Crystal record: Ni6SnSb (P-6m2)

This crystal was modelled from Ni3In (P63/mmc) by replacing 50% of the In by Sb in an ordered pattern, then replacing In by Sn.

How was it computed?
Our DFT code relaxed the cell in r2SCAN, with our DFT code's soft PAW datasets, plane waves to 500 eV, Gaussian smearing of 0.1 eV. A copy was also relaxed with the hybrid HSE06 (our DFT code) and PBEsol (our DFT code).

Computing times, on virtual CPUs of a shared AMD EPYC server
Method | k-points | One run
r2SCAN (our DFT code) | 9×9×10 | 1.9 min on 1 CPU
r2SCAN (VASP) | 9×9×10 | not given
PBEsol (our DFT code) | 9×9×10 | 73 s on 1 CPU
r2SCAN (our DFT code, second run) | 9×9×10 | 2.9 min on 1 CPU
HSE06 (our DFT code) | 7×7×8 | 48 s on 8 CPUs
RPA@r2SCAN (VASP) | n/a | not given
PBEsol+DMFT (w2dynamics) | 12×12×12 | not given
One run is the wall time to compute the 8-atom cell from scratch, at fixed geometry with those k-points, plus any analysis of its bands, orbitals and charges, which differs between methods. The RPA's time for a cell covers about twenty starts of its program, on the primitive cell and several k-meshes, which count as one run. DMFT's k-points and times are for primitive cells, which can have fewer atoms, and one run covers its bands and all the iterations of its loop.

The properties listed below are for a state with no moment on Ni. HSE06 tends to make a metal's bands too wide and its moments too large, so a GGA is often nearer to measurement. The density of states is a broadened average over interpolated bands, and can be 20% or more from the value at the Fermi level itself.

Where are the atoms?
The crystal is hexagonal (P-6m2). Its primitive cell in extended XYZ format, in Å:
8
Lattice="5.2339 0 0 -2.6169 4.5327 0 0 0 4.226" pbc="T T T"
Ni 2.617 3.08 3.17
Ni 0 1.467 1.057
Ni -1.347 3.799 1.057
Ni 3.975 0.727 3.17
Ni 1.258 0.727 3.17
Ni 1.347 3.799 1.057
Sb 0 3.022 3.17
Sn 2.617 1.511 1.057

What is known of its stability?
At 0 K, r2SCAN finds no imaginary vibration at the zone centre. The RPA's numerical error is about 5 meV per atom in a crystal with a clear gap and 15 in one without, or at times three times that, so it doesn't resolve smaller differences. Its formation energies count from magnetic elements whose own energies can be 0.1 to 0.2 eV per atom off. In RPA@r2SCAN (VASP), at the r2SCAN geometry, this crystal's formation energy from the elements is −0.157 eV/atom.

What does the calculation predict?
Property | r2SCAN | HSE06 | PBEsol
Formation energy (eV/atom) | −0.109 | −0.157 | −0.199
Volume per atom (Å³) | 12.53 | 12.45 | 12.41
Bulk modulus (GPa) | n/a | n/a | 192
Density of states at E_F (states/eV per atom) | 0.62 | 0.38 | 0.65
Shear modulus (GPa) | n/a | n/a | 74
Debye temperature from elasticity (K) | n/a | n/a | 393

It has no band gap in r2SCAN, and the states at the Fermi level are mainly Ni d. It has none in HSE06 either. VdW-DF2 in the program VASP disagrees on the volume per atom, giving 14.23 Å³. The machine-learned potential SevenNet-l3i5 disagrees on the shear modulus, giving 50 GPa. Dynamical mean-field theory (PBEsol+DMFT in w2dynamics; U = 8.5 eV and J = 0.93 eV on Ni d; a static U of 2 eV on Sb p) describes the paramagnet at 600 K. Such results depend on U and J, and some true Mott insulators stay metals. The paramagnet is a Fermi liquid. It has a mass enhancement of 1.5 and no large unscreened d moment.